Relaxed structures from a DFT study of interstitial O in GeAsSe (Pnna)

They can include metastable forms and reference structures, such as a clean host or a free molecule. Learned potentials proposed many of the starting structures, and made any amorphous part.

A periodic cell (As16Ge16OSe16, charge -2), relaxed in r2SCAN+rVV10:
49
Lattice="10.1717 0 0 0 10.1885 0 0 0 11.9088" pbc="T T T"
As 4.712 5.02 0.941
O 4.044 3.388 1.035
Se 2.175 1.384 1.35
As 2.705 6.385 1.392
Se 0.104 8.636 1.363
Se 5.548 8.582 1.442
Se 7.279 1.552 1.558
As 9.761 4.101 1.625
As 7.945 5.729 1.689
Ge 3.9 2.544 2.729
Ge 1.256 10.078 2.866
Ge 1.356 5.1 3.002
Ge 9.023 7.498 3.043
Ge 4.029 7.614 3.012
Ge 6.358 10.14 3.045
Ge 8.742 2.5 3.204
Ge 6.06 4.635 3.168
Se 2.408 3.581 4.425
As 4.599 0.788 4.546
As 9.823 0.758 4.537
As 2.919 9.189 4.49
Se 5.377 6.485 4.598
Se 0.449 6.614 4.581
As 8.047 9.194 4.562
Se 7.439 3.515 4.888
Se 8.123 6.67 7.159
Se 4.702 3.466 7.255
Se 9.866 3.475 7.306
Se 2.851 6.574 7.254
As 5.568 9.415 7.252
As 2.119 0.877 7.529
As 7.327 0.942 7.465
As 0.414 9.259 7.527
Ge 8.906 5.103 8.736
Ge 6.538 7.633 8.703
Ge 3.763 5.011 8.777
Ge 6.157 2.544 8.916
Ge 1.53 7.599 8.948
Ge 1.037 2.512 9.024
Ge 3.909 10.16 8.963
Ge 8.889 10.146 9.113
As 7.206 4.254 10.336
As 5.452 5.981 10.286
As 0.371 5.963 10.381
Se 4.732 1.543 10.534
As 2.106 4.209 10.452
Se 7.906 8.535 10.501
Se 3.048 8.568 10.507
Se 9.777 1.523 10.652

A periodic cell (As16Ge16OSe16), relaxed in r2SCAN+rVV10:
49
Lattice="10.1717 0 0 0 10.1885 0 0 0 11.9088" pbc="T T T"
Se 2.092 1.565 1.337
Se 0.37 8.55 1.348
Se 7.25 1.594 1.36
Se 5.431 8.578 1.353
As 2.969 5.961 1.533
As 4.696 4.212 1.563
As 9.768 4.2 1.567
As 8.019 5.92 1.593
Ge 1.272 10.147 2.845
Ge 6.333 10.18 2.83
Ge 3.559 2.527 2.942
Ge 8.685 2.536 3.016
Ge 4.026 7.606 3.021
Ge 9.104 7.612 2.994
Ge 1.284 5.095 3.129
Ge 6.337 5.063 3.207
As 9.756 0.841 4.438
As 4.66 0.891 4.42
As 2.943 9.283 4.442
As 7.996 9.28 4.422
Se 2.199 3.52 4.632
Se 0.363 6.66 4.649
Se 7.313 3.513 4.702
Se 5.469 6.695 4.689
Se 2.852 6.676 7.23
Se 4.712 3.485 7.28
Se 9.822 3.515 7.308
Se 7.929 6.656 7.28
As 2.14 0.874 7.527
As 0.374 9.319 7.493
As 5.485 9.322 7.502
As 7.235 0.894 7.554
Ge 3.897 5.167 8.7
Ge 8.847 5.096 8.785
Ge 1.473 7.669 8.922
Ge 0.991 2.47 8.972
Ge 6.108 2.547 8.991
Ge 6.573 7.666 8.96
Ge 3.824 0.001 9.129
Ge 8.897 10.186 9.149
As 2.056 4.35 10.176
As 7.189 4.24 10.415
As 5.462 5.993 10.391
As 0.298 6.068 10.36
Se 4.679 1.606 10.634
Se 2.906 8.58 10.592
Se 7.988 8.601 10.636
Se 9.769 1.599 10.669
O 2.545 3.933 11.729

A periodic cell (As16Ge16OSe16, charge -1, atomic moments summing to 0.5 μB), relaxed in r2SCAN+rVV10:
49
Lattice="10.1717 0 0 0 10.1885 0 0 0 11.9088" pbc="T T T"
As 4.801 4.771 1.095
Se 1.871 1.371 1.345
Se 5.464 8.636 1.295
O 4.18 3.116 1.403
As 2.812 6.213 1.392
Se 0.139 8.537 1.365
Se 7.319 1.599 1.473
As 9.79 4.117 1.632
As 8.019 5.813 1.617
Ge 3.443 2.299 2.824
Ge 4.04 7.638 2.929
Ge 1.125 10.007 2.917
Ge 6.336 10.169 2.865
Ge 1.337 5.145 3.037
Ge 9.005 7.51 3.048
Ge 8.73 2.502 3.181
Ge 6.268 4.864 3.153
As 4.616 0.849 4.416
As 2.925 9.22 4.427
Se 2.438 3.657 4.502
As 7.921 9.198 4.496
As 9.72 0.73 4.566
Se 0.424 6.647 4.622
Se 5.463 6.647 4.561
Se 7.41 3.509 4.862
Se 9.884 3.468 7.238
Se 8.082 6.668 7.164
Se 4.733 3.47 7.258
Se 2.904 6.616 7.253
As 5.527 9.359 7.395
As 2.176 0.872 7.52
As 7.279 0.909 7.485
As 0.449 9.284 7.507
Ge 8.941 5.082 8.688
Ge 3.821 5.048 8.759
Ge 6.611 7.637 8.784
Ge 6.158 2.542 8.936
Ge 1.535 7.609 8.936
Ge 1.075 2.538 8.963
Ge 3.88 10.174 9.071
Ge 8.922 10.172 9.085
As 7.251 4.264 10.307
As 0.394 5.95 10.344
As 5.512 6 10.271
As 2.156 4.228 10.407
Se 7.984 8.565 10.521
Se 4.73 1.591 10.59
Se 9.778 1.593 10.589
Se 2.973 8.576 10.569

A periodic cell (As16Ge16OSe16), relaxed in r2SCAN+rVV10:
49
Lattice="10.1717 0 0 0 10.1885 0 0 0 11.9088" pbc="T T T"
Se 5.493 8.601 1.302
Se 2.187 1.608 1.361
Se 7.302 1.588 1.362
Se 0.413 8.577 1.363
As 4.733 4.185 1.58
As 9.848 4.197 1.63
As 2.991 5.917 1.566
As 8.117 5.941 1.585
Ge 1.3 0 2.842
Ge 6.391 10.17 2.829
Ge 4.069 7.635 2.948
Ge 3.629 2.542 3.017
Ge 8.706 2.545 3.033
Ge 9.177 7.611 3.027
Ge 1.334 5.087 3.228
Ge 6.399 5.091 3.161
As 4.712 0.857 4.429
As 9.783 0.852 4.441
As 2.971 9.281 4.414
As 8.041 9.275 4.433
Se 5.465 6.688 4.634
Se 2.278 3.521 4.712
Se 7.277 3.509 4.678
Se 0.394 6.66 4.715
Se 9.877 3.571 7.2
Se 2.914 6.687 7.239
As 2.177 0.949 7.448
Se 4.889 3.657 7.386
Se 7.796 6.539 7.36
As 0.417 9.365 7.411
As 7.231 0.934 7.497
As 5.497 9.362 7.48
Ge 8.919 5.027 8.791
Ge 3.797 5.187 8.832
Ge 1.473 7.681 8.845
Ge 1.079 2.608 8.875
Ge 8.917 0.007 9.031
Ge 6.208 2.526 9.04
Ge 6.509 7.735 8.985
Ge 3.811 0.07 9.061
As 0.39 6.043 10.313
As 2.105 4.27 10.373
Se 9.816 1.621 10.518
As 7.587 3.897 10.54
As 5.129 6.407 10.522
Se 2.826 8.694 10.533
Se 4.676 1.627 10.622
Se 8.055 8.622 10.564
O 6.444 5.247 10.966

A periodic cell (As16Ge16OSe16, charge -1, atomic moments summing to 0.6 μB), relaxed in r2SCAN+rVV10:
49
Lattice="10.1717 0 0 0 10.1885 0 0 0 11.9088" pbc="T T T"
Se 5.716 7.231 0.36
Se 7.128 1.518 1.409
Se 2.338 1.585 1.437
As 8.16 5.901 1.432
Se 0.464 8.682 1.353
As 9.922 4.139 1.618
As 4.681 4.37 1.61
As 3.046 6.2 1.663
O 5.25 8.978 2.242
Ge 1.319 0.059 2.919
Ge 9.127 7.668 2.893
Ge 8.654 2.538 2.975
Ge 6.224 0.064 3.072
Ge 3.655 2.668 3.111
Ge 6.439 5.202 3.093
Ge 1.331 5.181 3.2
Ge 4.126 7.886 3.186
As 9.727 0.899 4.442
As 8.037 9.271 4.439
Se 7.301 3.604 4.628
Se 0.282 6.741 4.646
As 2.909 9.443 4.636
As 4.648 1.048 4.683
Se 2.195 3.608 4.746
Se 5.588 6.756 4.684
Se 2.594 6.63 7.07
Se 4.674 3.528 7.304
Se 9.846 3.519 7.342
Se 8.036 6.694 7.322
As 2.16 0.997 7.542
As 7.28 1.037 7.52
As 5.582 9.406 7.49
As 0.382 9.455 7.482
Ge 3.704 5.245 8.667
Ge 8.928 5.101 8.826
Ge 1.419 7.704 8.841
Ge 6.105 2.628 8.986
Ge 6.675 7.746 8.958
Ge 3.853 0.035 9.061
Ge 8.928 0.116 9.123
Ge 1.098 2.631 9.055
As 5.627 5.971 10.319
As 7.34 4.167 10.441
As 2.139 4.369 10.434
As 0.378 6.082 10.385
Se 2.976 8.534 10.449
Se 4.708 1.6 10.623
Se 8.02 8.75 10.641
Se 9.857 1.63 10.685

A periodic cell (As16Ge16OSe16, charge -2), relaxed in r2SCAN+rVV10:
49
Lattice="10.1717 0 0 0 10.1885 0 0 0 11.9088" pbc="T T T"
Se 0.647 8.432 1.161
Se 2.264 1.574 1.286
Se 5.597 8.564 1.291
Se 7.338 1.492 1.356
As 8.264 5.817 1.375
As 9.944 4.038 1.51
As 4.823 4.143 1.498
As 3.068 5.876 1.465
Ge 1.383 10.085 2.68
Ge 9.186 7.634 2.772
Ge 3.717 2.483 2.942
Ge 4.145 7.571 2.892
Ge 6.505 10.073 2.895
Ge 8.797 2.441 2.981
Ge 6.554 5.071 3.009
Ge 1.383 5.031 3.099
As 9.966 0.747 4.322
As 3.012 9.21 4.328
As 4.737 0.798 4.395
Se 0.409 6.629 4.51
Se 5.583 6.618 4.536
As 8.18 9.254 4.55
Se 2.388 3.528 4.628
Se 7.392 3.524 4.579
O 7.838 0.548 5.774
Se 2.808 6.636 7.234
Se 7.87 6.684 7.311
As 7.128 1.051 7.359
Se 9.668 3.577 7.369
As 0.412 9.411 7.444
As 2.14 1.011 7.499
Se 4.837 3.547 7.49
As 5.409 9.441 7.555
Ge 3.78 5.161 8.812
Ge 8.739 5.152 8.903
Ge 1.449 7.713 8.875
Ge 6.508 7.767 8.95
Ge 8.821 0.118 8.979
Ge 0.991 2.63 8.963
Ge 3.767 0.176 9.166
Ge 6.172 2.56 9.333
As 2.055 4.32 10.4
As 0.34 6.088 10.355
As 5.342 6.2 10.423
Se 2.884 8.653 10.531
Se 8.018 8.694 10.534
Se 9.783 1.587 10.589
As 7.064 4.487 10.625
Se 4.374 1.793 10.789

A periodic cell (As16Ge16OSe16, charge -1, atomic moments summing to 0.6 μB), relaxed in r2SCAN+rVV10:
49
Lattice="10.1717 0 0 0 10.1885 0 0 0 11.9088" pbc="T T T"
Se 2.304 1.555 1.244
Se 0.549 8.482 1.192
Se 5.598 8.553 1.327
Se 7.311 1.519 1.365
As 9.877 4.129 1.528
As 3.056 5.891 1.493
As 8.172 5.883 1.45
As 4.811 4.176 1.558
Ge 1.353 10.132 2.673
Ge 3.688 2.492 2.947
Ge 4.121 7.589 2.922
Ge 9.162 7.663 2.852
Ge 6.47 10.115 2.906
Ge 8.767 2.492 2.981
Ge 1.355 5.064 3.106
Ge 6.506 5.097 3.105
As 9.964 0.837 4.342
As 2.988 9.257 4.318
As 4.726 0.836 4.426
Se 0.403 6.653 4.55
As 8.168 9.336 4.542
Se 2.293 3.494 4.606
Se 7.361 3.512 4.617
Se 5.522 6.651 4.603
O 7.75 0.749 5.886
Se 9.72 3.536 7.305
Se 4.788 3.574 7.333
Se 2.878 6.682 7.264
Se 7.925 6.694 7.278
As 0.439 9.36 7.441
As 7.119 0.849 7.505
As 2.147 0.981 7.495
As 5.383 9.277 7.494
Ge 3.797 5.131 8.793
Ge 8.834 5.147 8.817
Ge 0.994 2.605 8.946
Ge 1.498 7.701 8.913
Ge 6.523 7.68 8.943
Ge 8.912 0.004 9.034
Ge 3.794 0.093 9.109
Ge 6.178 2.68 9.095
As 0.376 6.051 10.344
As 2.082 4.288 10.379
As 5.398 6.099 10.421
As 7.171 4.438 10.525
Se 9.733 1.615 10.569
Se 4.617 1.687 10.646
Se 7.998 8.635 10.561
Se 2.901 8.671 10.579

A periodic cell (As32Ge32OSe32, charge -2), relaxed in r2SCAN+rVV10:
97
Lattice="10.1717 10.1885 0 10.1717 -10.1885 0 10.1717 0 -11.9088" pbc="T T T"
Se 20.932 -1.79 -10.696
Se 25.823 -1.666 -10.611
Se 12.406 1.52 -10.59
Se 27.626 1.536 -10.648
Se 22.489 1.609 -10.575
Se 20.725 8.544 -10.582
As 18.306 -4.311 -10.46
Se 15.663 -1.614 -10.535
Se 17.472 1.486 -10.527
As 20.022 -6.067 -10.394
As 23.322 -4.289 -10.359
As 18.222 5.92 -10.35
As 14.859 -5.98 -10.349
As 13.118 -4.228 -10.336
As 14.906 4.156 -10.334
As 19.962 4.163 -10.308
Ge 21.653 -0.11 -9.202
Ge 19.295 -2.541 -9.058
Ge 11.482 -0.055 -9.096
Ge 26.71 -0.036 -9.149
Ge 18.877 -7.701 -8.989
Ge 16.61 -0.091 -8.973
Ge 14.238 -2.577 -8.897
Ge 24.413 -2.614 -8.93
Ge 13.808 2.486 -8.914
Ge 18.891 2.461 -8.882
Ge 23.934 2.527 -8.928
Ge 19.296 7.603 -8.921
Ge 16.613 -5.089 -8.828
Ge 21.632 -5.15 -8.748
Ge 16.57 5.043 -8.733
Ge 21.627 5.077 -8.722
As 23.315 -0.916 -7.55
As 20.094 0.771 -7.561
As 8.034 -0.885 -7.523
As 13.143 -0.897 -7.47
As 9.793 0.847 -7.526
As 25.051 0.837 -7.539
As 14.884 0.851 -7.447
Se 17.462 -6.722 -7.339
Se 15.676 -3.552 -7.273
Se 20.695 -3.548 -7.323
As 18.299 -0.889 -7.331
Se 17.447 3.443 -7.256
Se 12.405 3.461 -7.257
Se 15.658 6.647 -7.255
Se 10.511 -3.531 -7.232
Se 22.58 3.521 -7.231
O 17.853 0.625 -6.17
Se 12.983 -3.54 -4.666
Se 18.108 -3.453 -4.659
Se 14.889 -6.652 -4.648
Se 19.826 3.547 -4.573
Se 9.78 3.563 -4.636
Se 13.049 6.711 -4.61
Se 7.906 -3.476 -4.514
As 20.69 -0.824 -4.466
As 22.427 0.934 -4.455
As 17.249 1.022 -4.544
As 5.45 -0.82 -4.361
As 10.543 -0.822 -4.363
As 7.208 0.911 -4.372
As 12.29 0.926 -4.357
Se 14.981 3.52 -4.381
As 15.547 -0.793 -4.33
Ge 13.943 -5.073 -3.156
Ge 8.856 5.165 -3.16
Ge 13.977 5.165 -3.068
Ge 11.155 -7.599 -2.997
Ge 8.744 -5.096 -3.001
Ge 11.629 -2.535 -2.975
Ge 16.699 -2.479 -2.986
Ge 6.117 2.599 -2.966
Ge 11.2 2.63 -2.962
Ge 11.609 7.724 -3.008
Ge 6.519 -2.447 -2.873
Ge 18.955 0.104 -2.929
Ge 3.741 0.096 -2.818
Ge 8.883 0.06 -2.757
Ge 13.944 0.119 -2.696
Ge 16.317 2.509 -2.541
As 12.268 -5.948 -1.552
As 15.613 -4.168 -1.561
As 10.505 6.072 -1.567
As 10.535 -4.194 -1.528
As 7.196 4.282 -1.548
As 12.246 4.313 -1.509
As 5.354 -4.022 -1.42
Se 18.145 -1.509 -1.367
Se 9.789 -8.61 -1.347
As 7.075 -5.755 -1.281
Se 13.072 -1.605 -1.331
Se 2.804 -1.467 -1.322
Se 4.676 1.667 -1.313
Se 9.782 1.675 -1.291
Se 7.972 -1.496 -1.242
Se 14.515 1.753 -1.084

A periodic cell (As32Ge32OSe32), relaxed in r2SCAN+rVV10:
97
Lattice="10.1717 10.1885 0 10.1717 -10.1885 0 10.1717 0 -11.9088" pbc="T T T"
Se 15.628 -1.606 -10.62
Se 20.721 -1.613 -10.59
Se 25.806 -1.607 -10.606
Se 12.354 1.593 -10.592
Se 17.444 1.581 -10.606
Se 22.528 1.591 -10.59
Se 27.623 1.57 -10.588
Se 20.722 8.58 -10.606
As 13.12 -4.253 -10.358
As 23.295 -4.246 -10.354
As 14.88 4.206 -10.356
As 19.962 4.214 -10.35
As 18.211 5.955 -10.369
As 14.872 -5.996 -10.347
As 19.976 -5.976 -10.319
As 18.241 -4.218 -10.343
Ge 11.448 -0.01 -9.117
Ge 16.542 -0.02 -9.124
Ge 21.622 -0.008 -9.114
Ge 26.707 -0.019 -9.105
Ge 18.855 -7.651 -8.924
Ge 14.219 -2.563 -8.95
Ge 19.326 -2.564 -8.902
Ge 24.391 -2.561 -8.943
Ge 13.78 2.537 -8.932
Ge 18.85 2.543 -8.941
Ge 23.937 2.541 -8.918
Ge 19.304 7.629 -8.938
Ge 16.549 -5.097 -8.764
Ge 16.542 5.094 -8.757
Ge 21.646 -5.106 -8.716
Ge 21.619 5.089 -8.736
As 8.038 -0.89 -7.501
As 13.127 -0.883 -7.521
As 18.21 -0.877 -7.507
As 23.294 -0.887 -7.514
As 9.78 0.861 -7.509
As 14.875 0.86 -7.518
As 19.949 0.874 -7.518
As 25.037 0.862 -7.507
Se 17.441 -6.69 -7.267
Se 10.53 -3.501 -7.255
Se 15.639 -3.496 -7.28
Se 17.446 3.503 -7.271
Se 22.526 3.494 -7.253
Se 15.629 6.685 -7.267
Se 20.747 -3.497 -7.236
Se 12.412 3.502 -7.238
Se 14.884 -6.673 -4.669
Se 13.077 -3.484 -4.664
Se 18.138 -3.496 -4.666
Se 9.78 3.502 -4.669
Se 20.009 3.557 -4.722
Se 13.021 6.643 -4.706
Se 7.787 -3.645 -4.54
As 20.717 -0.865 -4.489
As 22.469 0.885 -4.504
Se 15.013 3.618 -4.546
As 10.554 -0.858 -4.422
As 15.614 -0.886 -4.419
As 5.501 -0.821 -4.449
As 7.241 0.924 -4.435
As 12.304 0.889 -4.428
As 17.347 0.867 -4.437
Ge 13.981 -5.076 -3.177
Ge 8.876 5.1 -3.182
Ge 11.241 -7.607 -3.077
Ge 8.902 -5.172 -3.119
Ge 13.942 5.168 -3.111
Ge 11.618 7.642 -3.068
Ge 11.656 -2.532 -3.007
Ge 16.739 -2.536 -2.994
Ge 6.125 2.575 -2.997
Ge 11.198 2.561 -3.002
Ge 6.484 -2.455 -2.922
Ge 19.052 -0.003 -2.883
Ge 3.798 0.053 -2.89
Ge 16.344 2.494 -2.906
Ge 8.888 0.027 -2.821
Ge 13.961 0.013 -2.81
As 12.304 -5.954 -1.587
As 10.564 -4.194 -1.584
As 15.64 -4.199 -1.569
As 7.213 4.243 -1.564
As 12.269 4.233 -1.566
As 10.538 5.999 -1.591
Se 9.81 -8.576 -1.424
As 7.555 -6.322 -1.395
As 5.098 -3.805 -1.404
Se 18.169 -1.567 -1.352
Se 2.847 -1.534 -1.419
Se 4.691 1.613 -1.353
Se 7.991 -1.553 -1.32
Se 13.05 -1.578 -1.331
Se 9.799 1.609 -1.326
Se 14.845 1.595 -1.296
O 6.391 -4.994 -0.96

A periodic cell (As32Ge32OSe32, charge -1, atomic moments summing to 0.6 μB), relaxed in r2SCAN+rVV10:
97
Lattice="10.1717 10.1885 0 10.1717 -10.1885 0 10.1717 0 -11.9088" pbc="T T T"
Se 15.562 -1.616 -10.591
Se 25.77 -1.566 -10.567
Se 20.661 -1.497 -10.595
Se 17.509 1.464 -10.62
Se 22.508 1.614 -10.551
As 14.982 4.616 -10.649
As 19.904 -5.934 -10.476
As 23.195 -4.023 -10.455
Se 27.667 1.537 -10.52
Se 20.611 8.503 -10.456
As 18.184 -4.188 -10.385
Se 11.989 1.447 -10.447
As 14.872 -5.995 -10.333
As 19.92 4.185 -10.292
As 23.263 5.911 -10.333
As 18.216 5.954 -10.311
O 14.565 2.98 -10.121
Ge 16.481 -0.026 -9.102
Ge 21.565 0.051 -9.057
Ge 19.266 -2.512 -8.953
Ge 26.72 -0.02 -9.047
Ge 18.971 -7.676 -8.858
Ge 21.599 -5.056 -8.911
Ge 14.184 -2.607 -8.916
Ge 24.313 -2.48 -8.924
Ge 11.275 -0.158 -8.878
Ge 13.512 2.254 -8.866
Ge 18.761 2.524 -8.911
Ge 23.943 2.551 -8.894
Ge 16.561 -5.103 -8.751
Ge 16.474 5.197 -8.762
Ge 19.224 7.552 -8.792
Ge 21.598 5.061 -8.7
As 18.156 -0.882 -7.475
As 23.251 -0.823 -7.465
As 19.876 0.894 -7.451
As 25.035 0.89 -7.474
As 7.917 -0.988 -7.366
As 13.066 -1.033 -7.414
As 14.774 0.75 -7.448
Se 17.208 3.455 -7.352
Se 17.436 -6.685 -7.258
Se 15.62 -3.52 -7.258
Se 20.726 -3.499 -7.348
Se 12.492 3.707 -7.319
Se 10.508 -3.583 -7.163
As 9.663 0.724 -7.248
Se 22.536 3.491 -7.215
Se 15.557 6.752 -7.241
Se 18.191 -3.494 -4.699
Se 9.806 3.52 -4.689
Se 14.864 -6.697 -4.606
Se 8.006 -3.524 -4.577
Se 13.048 -3.528 -4.604
Se 14.881 3.547 -4.623
Se 19.986 3.544 -4.573
Se 13.049 6.701 -4.618
As 10.578 -0.836 -4.494
As 5.453 -0.884 -4.353
As 20.727 -0.858 -4.397
As 15.636 -0.844 -4.447
As 7.179 0.875 -4.397
As 12.314 0.904 -4.448
As 17.374 0.917 -4.425
As 22.474 0.888 -4.366
Ge 8.882 5.094 -3.194
Ge 13.947 -5.102 -3.114
Ge 16.748 -2.532 -3.061
Ge 13.968 5.124 -3.122
Ge 8.917 -5.083 -3.034
Ge 11.22 2.575 -3.022
Ge 16.289 2.573 -2.962
Ge 11.631 7.656 -2.957
Ge 11.209 -7.64 -2.917
Ge 6.587 -2.541 -2.94
Ge 11.587 -2.546 -2.948
Ge 8.915 0.006 -2.867
Ge 6.106 2.544 -2.944
Ge 3.791 0.006 -2.751
Ge 13.965 0.018 -2.828
Ge 19.038 0.026 -2.823
As 15.663 -4.166 -1.597
As 7.22 4.253 -1.567
As 10.525 5.971 -1.56
As 12.321 -5.995 -1.465
As 12.281 4.234 -1.545
As 17.367 4.223 -1.491
As 15.64 5.988 -1.516
As 10.583 -4.257 -1.396
Se 18.128 -1.579 -1.358
Se 9.805 1.608 -1.367
Se 9.745 -8.591 -1.293
Se 2.848 -1.581 -1.275
Se 8.026 -1.562 -1.321
Se 13.093 -1.57 -1.335
Se 4.703 1.595 -1.26
Se 14.877 1.599 -1.318

A periodic cell (As16Ge16OSe16, charge -2), relaxed in r2SCAN+rVV10:
49
Lattice="10.1717 0 0 0 10.1885 0 0 0 11.9088" pbc="T T T"
As 3.049 5.572 0.783
Se 7.311 1.517 1.321
Se 2.171 1.555 1.298
As 4.814 4.056 1.335
Se 0.359 8.635 1.312
As 9.744 4.277 1.516
As 8.01 5.999 1.469
Se 5.284 8.566 1.48
Ge 1.283 0.002 2.836
Ge 6.333 0.019 2.852
Ge 3.624 2.587 2.883
Ge 1.528 5.359 2.87
O 2.982 6.61 2.876
Ge 9.079 7.659 2.938
Ge 8.675 2.613 2.954
Ge 6.292 5.151 3.051
Ge 4.098 7.842 3.419
As 9.754 0.931 4.395
As 8.034 9.326 4.417
As 4.71 1.04 4.451
Se 2.257 3.704 4.454
Se 0.284 6.637 4.545
Se 7.227 3.586 4.588
As 2.91 9.539 4.615
Se 5.681 6.718 4.779
Se 9.583 3.341 7.07
Se 2.816 6.483 7.326
Se 8.066 6.619 7.282
As 2.069 0.738 7.435
Se 4.632 3.45 7.367
As 7.209 0.853 7.483
As 0.362 9.167 7.48
As 5.46 9.27 7.489
Ge 1.094 2.622 8.735
Ge 8.92 4.924 8.697
Ge 3.776 5.024 8.933
Ge 6.61 7.607 8.886
Ge 6.103 2.473 8.967
Ge 1.43 7.529 8.956
Ge 3.735 10.135 9.068
Ge 8.914 10.167 9.067
As 7.223 4.168 10.355
As 0.329 5.868 10.387
As 5.554 5.969 10.358
Se 9.834 1.612 10.46
Se 4.702 1.474 10.623
Se 2.888 8.513 10.572
Se 7.957 8.601 10.574
As 2.146 4.213 10.654

A periodic cell (As32Ge32OSe32, charge -2), relaxed in r2SCAN+rVV10:
97
Lattice="10.1717 10.1885 0 10.1717 -10.1885 0 10.1717 0 -11.9088" pbc="T T T"
As 23.424 -4.437 -11.054
Se 12.414 1.495 -10.758
Se 17.554 1.481 -10.682
Se 15.603 -1.6 -10.624
Se 20.806 -1.598 -10.559
Se 27.586 1.545 -10.635
Se 20.735 8.581 -10.613
As 18.183 -4.193 -10.461
Se 22.586 1.565 -10.539
As 14.988 4.147 -10.507
As 14.841 -5.937 -10.377
As 19.968 -5.859 -10.408
As 13.092 -4.197 -10.364
Se 25.585 -1.689 -10.397
As 19.957 4.239 -10.37
As 18.229 6.002 -10.385
Ge 11.468 0.034 -9.174
Ge 16.544 -0.003 -9.15
Ge 26.682 0.001 -9.096
Ge 13.765 2.554 -9.098
Ge 18.865 -7.563 -9.047
Ge 21.972 -4.773 -8.967
Ge 19.276 -2.549 -8.973
Ge 21.684 -0.02 -9.027
Ge 18.847 2.537 -8.988
Ge 14.195 -2.521 -8.942
Ge 23.96 2.607 -8.9
Ge 19.303 7.677 -8.936
Ge 16.544 -5.042 -8.82
Ge 16.497 5.183 -8.816
Ge 21.604 5.119 -8.746
Ge 24.483 -2.426 -8.377
O 23.466 -3.851 -8.299
As 14.867 0.941 -7.602
As 9.811 0.976 -7.61
As 18.196 -0.87 -7.533
As 8.087 -0.8 -7.518
As 13.128 -0.814 -7.541
As 19.93 0.887 -7.515
Se 12.271 3.512 -7.549
As 25.132 1.034 -7.438
Se 17.356 3.487 -7.397
Se 17.444 -6.647 -7.349
Se 20.585 -3.576 -7.331
Se 10.532 -3.474 -7.259
Se 15.608 -3.494 -7.291
As 23.331 -0.632 -7.247
Se 22.52 3.544 -7.248
Se 16.088 6.822 -7.102
Se 18.153 -3.503 -4.682
Se 9.809 3.513 -4.7
Se 14.875 3.52 -4.721
Se 19.805 3.456 -4.741
Se 13.031 6.67 -4.745
Se 14.782 -6.626 -4.496
Se 13.018 -3.565 -4.498
Se 8.136 -3.402 -4.511
As 20.68 -0.897 -4.452
As 22.399 0.839 -4.474
As 12.283 0.871 -4.455
As 17.394 0.889 -4.466
As 5.482 -0.854 -4.393
As 10.536 -0.878 -4.38
As 15.64 -0.866 -4.44
As 7.196 0.922 -4.41
Ge 8.884 5.089 -3.199
Ge 13.987 5.132 -3.238
Ge 11.32 -7.484 -3.101
Ge 8.95 -5.146 -3.134
Ge 16.304 2.577 -3.057
Ge 11.64 7.635 -3.065
Ge 16.767 -2.515 -3.013
Ge 11.229 2.574 -3.037
Ge 13.939 -5.065 -2.901
Ge 6.606 -2.488 -2.938
Ge 11.62 -2.51 -2.889
Ge 3.737 0.043 -2.858
Ge 13.97 0.027 -2.85
Ge 6.092 2.564 -2.937
Ge 8.872 0.061 -2.799
Ge 19.085 0.068 -2.829
As 17.379 4.221 -1.58
As 12.325 4.254 -1.616
As 10.56 5.98 -1.615
As 15.645 5.985 -1.605
As 10.509 -4.165 -1.453
As 15.748 -4.143 -1.499
As 7.25 4.238 -1.544
Se 9.835 -8.502 -1.418
Se 2.886 -1.614 -1.397
Se 14.879 1.641 -1.383
Se 13.068 -1.497 -1.291
Se 18.128 -1.515 -1.342
Se 7.925 -1.443 -1.25
Se 4.698 1.558 -1.29
Se 9.824 1.661 -1.341
As 12.32 -5.817 -1.135

A periodic cell (As16Ge16OSe16, charge -2), relaxed in r2SCAN+rVV10:
49
Lattice="10.1717 0 0 0 10.1885 0 0 0 11.9088" pbc="T T T"
Se 4.88 8.875 1.131
Se 7.226 1.65 1.357
Se 0.687 8.529 1.379
Se 2.178 1.646 1.496
As 8.245 5.771 1.468
As 4.725 4.158 1.632
As 2.958 5.86 1.642
O 7.719 8.639 1.629
As 9.936 4.054 1.661
Ge 6.625 9.819 2.537
Ge 8.969 7.795 2.708
Ge 3.961 7.685 2.926
Ge 1.347 10.16 2.943
Ge 8.685 2.472 3.029
Ge 3.714 2.482 3.123
Ge 6.486 5.107 3.066
Ge 1.298 5.076 3.317
As 4.869 0.735 4.362
Se 5.631 6.834 4.448
As 9.788 0.843 4.477
As 8.097 9.249 4.548
As 3.016 9.307 4.543
Se 0.31 6.678 4.642
Se 7.335 3.579 4.666
Se 2.327 3.514 4.765
Se 2.832 6.546 7.179
Se 4.706 3.449 7.259
Se 9.768 3.462 7.289
Se 7.965 6.642 7.283
As 0.337 9.264 7.446
As 2.088 0.842 7.481
As 7.221 0.865 7.515
As 5.487 9.278 7.461
Ge 3.78 5.051 8.736
Ge 8.836 5.038 8.784
Ge 1.449 7.571 8.827
Ge 1.011 2.5 8.957
Ge 6.094 2.518 8.961
Ge 6.568 7.637 8.951
Ge 3.788 10.146 9.04
Ge 8.874 10.135 9.117
As 0.353 5.955 10.332
As 5.417 5.966 10.349
As 2.09 4.217 10.364
As 7.146 4.217 10.409
Se 2.891 8.5 10.473
Se 4.627 1.558 10.583
Se 9.762 1.563 10.616
Se 7.918 8.621 10.651
